Relaxed structures: PdPtTe2

In PdPtTe2, every Pd atom was replaced by Mn, Co or Ni. Each began in the structure of PdPtTe2, and the atoms and the lattice relaxed within its symmetry.

MnPtTe2 (P-3m1), spin-polarized, relaxed in PBE (VASP):
{"group": "P-3m1", "cell": {"a": 4.268, "c": 5.651}, "sites": [["Mn", "1a", 0, 0, 0], ["Pt", "1b", 0, 0, 0.5], ["Te", "2d", "1/3", "2/3", 0.2492]]}

NiPtTe2 (P-3m1), held on the lattice of PdPtTe2, relaxed in PBE (VASP):
{"group": "P-3m1", "cell": {"a": 4.231, "c": 5.73}, "sites": [["Ni", "1a", 0, 0, 0], ["Pt", "1b", 0, 0, 0.5], ["Te", "2d", "1/3", "2/3", 0.2385]]}
